Relaxed structures: CuAlO2

Films of CuAlO2 with (11-20) faces were cut to different thicknesses. Each has the bulk's composition, and bare surfaces. The in-plane lattice was held at the bulk's, and all atoms relaxed.

CuAlO2 (P63/mmc), relaxed in PBE (GPAW):
{"group": "P6_3/mmc", "cell": {"a": 2.888, "c": 11.462}, "sites": [["Al", "2a", 0, 0, 0], ["Cu", "2c", "1/3", "2/3", 0.25], ["O", "4f", "1/3", "2/3", 0.0848]]}

The (11-20) surface of CuAlO2 (P63/mmc), 4.3 Å film, relaxed in PBE (GPAW):
24
Lattice="11.4616 0 0 0 5.0016 0 0 0 15.882" pbc="T T F"
O 6.696 1.029 6.455
Cu 8.596 1.046 6.51
O 10.496 1.029 6.455
O 0.965 3.972 6.455
Cu 2.865 3.955 6.51
O 4.766 3.972 6.455
Al 0 2.501 6.654
Al 5.731 2.501 6.654
Al 0 0 7.941
Al 5.731 0 7.941
O 1.006 1.572 7.941
Cu 2.865 1.606 7.941
O 4.725 1.572 7.941
O 6.737 3.43 7.941
Cu 8.596 3.395 7.941
O 10.455 3.43 7.941
Al 0 2.501 9.228
Al 5.731 2.501 9.228
O 6.696 1.029 9.427
Cu 8.596 1.046 9.372
O 10.496 1.029 9.427
O 0.965 3.972 9.427
Cu 2.865 3.955 9.372
O 4.766 3.972 9.427

The (11-20) surface of CuAlO2 (P63/mmc), 5.8 Å film, relaxed in PBE (GPAW):
32
Lattice="11.4616 0 0 0 5.0016 0 0 0 17.323" pbc="T T F"
O 6.692 1.05 6.411
O 10.501 1.05 6.411
O 0.961 3.952 6.411
O 4.77 3.952 6.411
Cu 8.596 1.064 6.481
Cu 2.865 3.937 6.481
Al 0 2.501 6.787
Al 5.731 2.501 6.787
Al 0 0 7.677
Al 5.731 0 7.677
O 0.998 1.558 7.978
Cu 2.865 1.575 8.021
O 4.733 1.558 7.978
O 6.728 3.444 7.978
Cu 8.596 3.426 8.021
O 10.464 3.444 7.978
O 6.728 0.943 9.345
Cu 8.596 0.925 9.302
O 10.464 0.943 9.345
O 0.998 4.059 9.345
Cu 2.865 4.076 9.302
O 4.733 4.059 9.345
Al 0 2.501 9.646
Al 5.731 2.501 9.646
Al 0 0 10.536
Al 5.731 0 10.536
Cu 2.865 1.437 10.842
Cu 8.596 3.565 10.842
O 0.961 1.451 10.911
O 4.77 1.451 10.911
O 6.692 3.551 10.911
O 10.501 3.551 10.911

The (11-20) surface of CuAlO2 (P63/mmc), 7.2 Å film, relaxed in PBE (GPAW):
40
Lattice="11.4616 0 0 0 5.0016 0 0 0 18.7639" pbc="T T F"
O 6.693 1.024 6.441
O 10.499 1.024 6.441
O 0.963 3.977 6.441
O 4.768 3.977 6.441
Cu 8.596 1.039 6.503
Cu 2.865 3.962 6.503
Al 0 2.501 6.698
Al 5.731 2.501 6.698
Al 0 0 7.83
Al 5.731 0 7.83
O 0.994 1.609 7.955
Cu 2.865 1.635 7.997
O 4.736 1.609 7.955
O 6.725 3.392 7.955
Cu 8.596 3.367 7.997
O 10.467 3.392 7.955
O 6.693 0.857 9.382
Cu 8.596 0.868 9.382
O 10.5 0.857 9.382
Al 0 2.501 9.382
Al 5.731 2.501 9.382
O 0.962 4.144 9.382
Cu 2.865 4.133 9.382
O 4.769 4.144 9.382
O 0.994 1.609 10.809
Cu 2.865 1.635 10.767
O 4.736 1.609 10.809
O 6.725 3.392 10.809
Cu 8.596 3.367 10.767
O 10.467 3.392 10.809
Al 0 0 10.934
Al 5.731 0 10.934
Al 0 2.501 12.066
Al 5.731 2.501 12.066
O 6.693 1.024 12.323
Cu 8.596 1.039 12.261
O 10.499 1.024 12.323
O 0.963 3.977 12.323
Cu 2.865 3.962 12.261
O 4.768 3.977 12.323
